Tetragonal NbPtAl2 from first principles

NbPtAl2 was built from NbCoAl2 (P4/mmm) by replacing Co by Pt.

How was it computed?
r2SCAN: meta-GGA DFT (our DFT code), gave the structure
HSE06: hybrid DFT (our DFT code), relaxed for itself
PBEsol: plane-wave DFT (our DFT code), relaxed for itself
r2SCAN-L: meta-GGA DFT (VASP), relaxed for itself

Computing times, on virtual CPUs of a shared AMD EPYC server
Method | k-points | One run
r2SCAN (our DFT code) | 13×13×5 | 25 s on 1 CPU
r2SCAN (VASP) | 13×13×5 | not given
PBEsol (our DFT code) | 13×13×5 | 18 s on 1 CPU
r2SCAN+SOC (VASP) | 13×13×5 | not given
r2SCAN-L (VASP) | 13×13×5 | not given
TPSS (VASP) | 13×13×5 | not given
HSE06 (our DFT code) | 11×11×4 | 32 s on 2 CPUs
RPA@PBEsol (VASP) | n/a | not given
One run is the wall time to compute the 4-atom cell from scratch, at fixed geometry with those k-points, plus any analysis of its bands, orbitals and charges, which differs between methods. The RPA's time for a cell covers about twenty starts of its program, on the primitive cell and several k-meshes, which count as one run.

The Fermi velocity is from interpolated bands, which at times puts it 10 to 20% too low. HSE06 tends to make a metal's bands too wide and its moments too large, so a GGA is often nearer to measurement. r2SCAN-L is an orbital-free form of r2SCAN, which takes the density's Laplacian in place of the kinetic energy density. The density of states is a broadened average over interpolated bands, and can be 20% or more from the value at the Fermi level itself.

Where are the atoms?
The crystal is tetragonal (P4/mmm). Its primitive cell in extended XYZ format, in Å:
4
Lattice="2.9188 0 0 0 2.9188 0 0 0 7.2915" pbc="T T T"
Al 1.459 1.459 2
Al 1.459 1.459 5.291
Pt 0 0 3.646
Nb 0 0 0

What is known of its stability?
At 0 K, r2SCAN finds no imaginary vibration at the zone centre. The RPA's numerical error is about 5 meV per atom in a crystal with a clear gap and 15 in one without, or at times three times that, so it doesn't resolve smaller differences. In RPA@PBEsol (VASP), at the r2SCAN geometry and so with some strain energy, this crystal's formation energy from the elements is −0.657 eV/atom.

What does the calculation predict?
Formation energy (eV/atom): r2SCAN gives −0.691, HSE06 gives −0.761, PBEsol gives −0.632, r2SCAN-L gives −0.633
Volume per atom (Å³): r2SCAN gives 15.53, HSE06 gives 15.46, PBEsol gives 15.33, r2SCAN-L gives 15.58
Bulk modulus (GPa): HSE06 gives 175, PBEsol gives 175
Density of states at E_F (states/eV per atom): r2SCAN gives 0.45, HSE06 gives 0.35, PBEsol gives 0.44, r2SCAN-L gives 0.45
Shear modulus (GPa): HSE06 gives 54, PBEsol gives 53
Debye temperature from elasticity (K): HSE06 gives 327, PBEsol gives 324
Highest phonon at Γ (cm⁻¹): r2SCAN gives 342, HSE06 gives 344, PBEsol gives 342
Mean Fermi velocity (10⁵ m/s): r2SCAN gives 4.6, HSE06 gives 5.4, PBEsol gives 4.4, r2SCAN-L gives 4.4

It has no band gap in r2SCAN. It has none in HSE06 either. The machine-learned potential SevenNet-0 has no result, as it relaxes the crystal to another structure.